Relaxed structures: LaRu3C2

One point defect at a time was put into LaRu3C2: Ru-on-La antisite; O interstitial. The perfect cell has 36 atoms. Its lattice was held, and the atoms relaxed.

LaRu3C2 (P6/mmm), relaxed in PBE (VASP):
{"group": "P6/mmm", "cell": {"a": 5.563, "c": 2.915}, "sites": [["C", "2c", "1/3", "2/3", 0], ["La", "1a", 0, 0, 0], ["Ru", "3g", 0, 0.5, 0.5]]}

A neutral Ru-on-La antisite in LaRu3C2 (P6/mmm), 36-atom cell, relaxed in PBE (VASP):
{"group": "R-3m", "cell": {"a": 9.636, "c": 17.488}, "sites": [["C", "18f", 0, 0.3354, 0], ["C", "18g", 0, 0.3359, 0.5], ["La", "3b", 0, 0, 0.5], ["La", "6c", 0, 0, 0.1542], ["La", "6c", 0, 0, 0.3267], ["Ru", "3a", 0, 0, 0], ["Ru", "18h", 0.0024, 0.5012, 0.5815], ["Ru", "18h", 0.0025, 0.5013, 0.0858], ["Ru", "18h", 0.0062, 0.5031, 0.7408]]}

A neutral O interstitial in LaRu3C2 (P6/mmm), 36-atom cell, relaxed in PBE (VASP):
37
Lattice="5.5632 0 5.8295 -2.7816 4.8179 5.8295 -2.7816 -4.8179 5.8295" pbc="T T T"
La 0.161 0.055 2.913
Ru -1.41 -2.357 4.365
Ru -1.421 2.44 4.36
Ru 2.771 0.021 4.837
C -0.001 -3.144 5.705
La -0.162 0.088 5.824
C 2.804 -1.602 5.877
Ru -1.41 -2.383 7.225
Ru 1.378 -2.381 7.17
Ru -2.802 0.035 7.22
Ru 1.38 2.454 7.249
Ru -1.405 2.446 7.279
Ru 2.791 0.027 7.492
O -0.009 -4.39 8.717
C -0.009 -2.986 8.717
C -2.782 -1.559 8.693
C 2.764 -1.559 8.741
La -0.009 -0.18 8.717
C -2.811 1.626 8.709
C 2.794 1.626 8.725
C -0.009 2.537 8.717
Ru -2.809 0.027 9.942
Ru 1.392 -2.383 10.209
Ru 2.785 0.035 10.214
Ru 1.387 2.446 10.155
Ru -1.398 2.454 10.185
Ru -1.396 -2.381 10.264
La 2.773 -4.788 11.632
C -2.822 -1.602 11.557
C 2.773 -1.55 11.632
La 0.144 0.088 11.609
C 2.773 1.613 11.632
C -0.016 -3.144 11.729
Ru -2.788 0.021 12.596
Ru 1.392 -2.357 13.069
Ru 1.403 2.44 13.073
La -0.179 0.055 14.521
